Computed properties of Pt3Sn7 (Im-3m)

This crystal was derived from Pt3In7 (Im-3m) by replacing In by Sn.

Method
The geometry is from r2SCAN (VASP, 450 eV cutoff) under symmetry constraints. Values from PBEsol (VASP) and the machine-learned potential PET-OMAD-S follow a separate relaxation.

Computing times, on virtual CPUs of a shared server
Method | k-points | One run
r2SCAN (VASP) | 5×5×5 | not given
r2SCAN (GPAW) | 5×5×5 | 30 min on 8 CPUs
PBEsol (VASP) | 5×5×5 | not given
revTPSS (VASP) | 5×5×5 | not given
PET-OMAD-S | n/a | under 1 s on 1 CPU
One run is the wall time to compute the 20-atom cell from scratch, at fixed geometry with those k-points, plus any analysis of its bands, orbitals and charges, which differs between methods.

The density of states is a broadened average over interpolated bands, and can be 20% or more from the value at the Fermi level itself.

Structure
The crystal is cubic, Im-3m (No. 229), with a = 9.695 Å. Its sites are Sn 12d (0, 1/4, 1/2), 16f (0.165, 0.165, 0.165); Pt 12e (0, 0, 0.325).

Stability
At 0 K, PET-OMAD-S finds almost no stiffness against one strain.

Properties
Method | Formation energy (eV/atom) | Volume per atom (Å³) | Density of states within 0.4 eV of E_F (states/eV per atom)
r2SCAN | −0.252 | 22.78 | 0.39
PBEsol | −0.346 | 22.28 | 0.43
PET-OMAD-S | −0.339 | 22.05 | n/a

It has no band gap in r2SCAN, and the states at the Fermi level are mainly Sn p and Pt d.